Relaxed structures: ScAlIn2O6

A uniaxial stress strained ScAlIn2O6 along [0001]. Positive strain is tensile. The atoms and the rest of the lattice relaxed, so that the only stress is the imposed one.

ScAlIn2O6 (R3), -1.5% uniaxial strain along [0001], relaxed in PBEsol (VASP):
{"group": "R3", "cell": {"a": 5.294, "c": 13.776}, "sites": [["Al", "3a", 0, 0, 0.3492], ["In", "3a", 0, 0, 0.1327], ["In", "3a", 0, 0, 0.6377], ["O", "9b", 0.0475, 0.3334, 0.4178], ["O", "9b", 0.0622, 0.6943, 0.9241], ["Sc", "3a", 0, 0, 0.8548]]}

ScAlIn2O6 (R3), -3% uniaxial strain along [0001], relaxed in PBEsol (VASP):
{"group": "R3", "cell": {"a": 5.312, "c": 13.566}, "sites": [["Al", "3a", 0, 0, 0.6503], ["In", "3a", 0, 0, 0.364], ["In", "3a", 0, 0, 0.8686], ["O", "9b", 0.0001, 0.3811, 0.915], ["O", "9b", 0.0275, 0.7292, 0.7424], ["Sc", "3a", 0, 0, 0.1447]]}

ScAlIn2O6 (R3), -4.5% uniaxial strain along [0001], relaxed in PBEsol (VASP):
{"group": "R3", "cell": {"a": 5.332, "c": 13.356}, "sites": [["Al", "3a", 0, 0, 0.3502], ["In", "3a", 0, 0, 0.1301], ["In", "3a", 0, 0, 0.634], ["O", "9b", 0, 0.3812, 0.0855], ["O", "9b", 0.0628, 0.6941, 0.9244], ["Sc", "3a", 0, 0, 0.8557]]}

ScAlIn2O6 (R3), -4.5% uniaxial strain along [0001], other dimensions held, relaxed in PBEsol (VASP):
{"group": "R3", "cell": {"a": 5.275, "c": 13.356}, "sites": [["Al", "3a", 0, 0, 0.6501], ["In", "3a", 0, 0, 0.3659], ["In", "3a", 0, 0, 0.8701], ["O", "9b", 0.0286, 0.7303, 0.742], ["O", "9b", 0.0492, 0.3339, 0.2477], ["Sc", "3a", 0, 0, 0.1447]]}
